Relaxed structures: C18H14O2S2

In C18H14O2S2, every S atom was replaced by Se or Te. Each began in the structure of C18H14O2S2, and the atoms and the lattice relaxed within its symmetry.

C18H14O2S2 (P-1), relaxed in HSE06+D3 (VASP):
{"group": "P-1", "cell": {"a": 3.907, "b": 9.855, "c": 10.753, "alpha": 112.89, "beta": 92.56, "gamma": 92.64}, "sites": [["C", "2i", 0.021, 0.4229, 0.4742], ["C", "2i", 0.0619, 0.8286, 0.7043], ["C", "2i", 0.0692, 0.9129, 0.2518], ["C", "2i", 0.1019, 0.6736, 0.6501], ["C", "2i", 0.1056, 0.0738, 0.8575], ["C", "2i", 0.1789, 0.9286, 0.8326], ["C", "2i", 0.1837, 0.6481, 0.1664], ["C", "2i", 0.1986, 0.7857, 0.2644], ["C", "2i", 0.3386, 0.5334, 0.1957], ["H", "2i", 0.0655, 0.6229, 0.0661], ["H", "2i", 0.1638, 0.382, 0.5401], ["H", "2i", 0.1783, 0.1677, 0.9508], ["H", "2i", 0.2432, 0.6349, 0.7178], ["H", "2i", 0.315, 0.8938, 0.9037], ["H", "2i", 0.3258, 0.8024, 0.3619], ["H", "2i", 0.4484, 0.5692, 0.3013], ["O", "2i", 0.3564, 0.4053, 0.1165], ["S", "2i", 0.1355, 0.0821, 0.3841]]}

C18H14O2S2 (P-1), relaxed in r2SCAN+rVV10 (our DFT code):
{"group": "P-1", "cell": {"a": 3.785, "b": 9.794, "c": 10.636, "alpha": 112.3, "beta": 91.46, "gamma": 93.39}, "sites": [["C", "2i", 0.0198, 0.423, 0.4742], ["C", "2i", 0.0631, 0.8276, 0.7054], ["C", "2i", 0.0675, 0.9117, 0.252], ["C", "2i", 0.1035, 0.673, 0.6518], ["C", "2i", 0.1082, 0.0738, 0.8585], ["C", "2i", 0.1808, 0.9285, 0.8345], ["C", "2i", 0.1819, 0.6463, 0.1653], ["C", "2i", 0.1982, 0.7844, 0.2646], ["C", "2i", 0.3397, 0.5307, 0.1938], ["H", "2i", 0.0606, 0.6225, 0.065], ["H", "2i", 0.1609, 0.3804, 0.5404], ["H", "2i", 0.1808, 0.1682, 0.9518], ["H", "2i", 0.2437, 0.6333, 0.7203], ["H", "2i", 0.3177, 0.893, 0.9061], ["H", "2i", 0.3287, 0.8002, 0.3622], ["H", "2i", 0.4516, 0.5659, 0.3001], ["O", "2i", 0.3582, 0.4026, 0.1138], ["S", "2i", 0.1354, 0.0823, 0.3857]]}

C18H14O2Se2 (P-1), relaxed in r2SCAN+rVV10 (our DFT code):
{"group": "P-1", "cell": {"a": 3.837, "b": 10.014, "c": 10.753, "alpha": 113.37, "beta": 91.91, "gamma": 92.22}, "sites": [["C", "2i", 0.0235, 0.4244, 0.4735], ["C", "2i", 0.0441, 0.8235, 0.7052], ["C", "2i", 0.0856, 0.9083, 0.2501], ["C", "2i", 0.0892, 0.072, 0.856], ["C", "2i", 0.0913, 0.6718, 0.6532], ["C", "2i", 0.1588, 0.928, 0.8316], ["C", "2i", 0.1887, 0.6435, 0.16], ["C", "2i", 0.2075, 0.7804, 0.2592], ["C", "2i", 0.3389, 0.5297, 0.1899], ["H", "2i", 0.0714, 0.6195, 0.0597], ["H", "2i", 0.1633, 0.3835, 0.5398], ["H", "2i", 0.1679, 0.164, 0.9498], ["H", "2i", 0.231, 0.6339, 0.7218], ["H", "2i", 0.2982, 0.8966, 0.9043], ["H", "2i", 0.334, 0.7941, 0.3561], ["H", "2i", 0.4483, 0.5664, 0.2963], ["O", "2i", 0.3544, 0.4019, 0.1115], ["Se", "2i", 0.172, 0.0877, 0.3983]]}

C18H14O2Se2 (P-1), held on the lattice of C18H14O2S2, relaxed in HSE06+D3 (VASP):
{"group": "P-1", "cell": {"a": 3.907, "b": 9.867, "c": 10.747, "alpha": 112.96, "beta": 92.49, "gamma": 92.52}, "sites": [["C", "2i", 0.0236, 0.4234, 0.4729], ["C", "2i", 0.0407, 0.8256, 0.7062], ["C", "2i", 0.0845, 0.0756, 0.8566], ["C", "2i", 0.0883, 0.6719, 0.6535], ["C", "2i", 0.0897, 0.9052, 0.2493], ["C", "2i", 0.1551, 0.9298, 0.8322], ["C", "2i", 0.1992, 0.6391, 0.1594], ["C", "2i", 0.2112, 0.7757, 0.259], ["C", "2i", 0.3487, 0.5241, 0.1896], ["H", "2i", 0.0902, 0.6162, 0.0584], ["H", "2i", 0.1611, 0.3813, 0.5391], ["H", "2i", 0.1643, 0.1682, 0.9502], ["H", "2i", 0.2268, 0.6335, 0.722], ["H", "2i", 0.295, 0.8981, 0.9047], ["H", "2i", 0.3314, 0.789, 0.3567], ["H", "2i", 0.451, 0.5596, 0.2962], ["O", "2i", 0.3704, 0.3962, 0.1106], ["Se", "2i", 0.1753, 0.0852, 0.3964]]}

C18H14O2Se2 (P-1), held on the lattice of C18H14O2S2, relaxed in r2SCAN+rVV10 (our DFT code):
{"group": "P-1", "cell": {"a": 3.785, "b": 9.802, "c": 10.631, "alpha": 112.37, "beta": 91.42, "gamma": 93.28}, "sites": [["C", "2i", 0.0238, 0.4236, 0.4729], ["C", "2i", 0.0393, 0.8245, 0.7076], ["C", "2i", 0.0872, 0.9042, 0.2497], ["C", "2i", 0.0877, 0.0756, 0.8576], ["C", "2i", 0.0878, 0.6713, 0.6553], ["C", "2i", 0.156, 0.9296, 0.8343], ["C", "2i", 0.195, 0.6374, 0.1585], ["C", "2i", 0.2089, 0.7744, 0.2594], ["C", "2i", 0.3485, 0.5216, 0.1877], ["H", "2i", 0.0829, 0.616, 0.0575], ["H", "2i", 0.1612, 0.3803, 0.5394], ["H", "2i", 0.1686, 0.1687, 0.9511], ["H", "2i", 0.2262, 0.6318, 0.7243], ["H", "2i", 0.2968, 0.8971, 0.9073], ["H", "2i", 0.3325, 0.7867, 0.3571], ["H", "2i", 0.4521, 0.5564, 0.2951], ["O", "2i", 0.3729, 0.3938, 0.1077], ["Se", "2i", 0.1765, 0.0853, 0.3974]]}
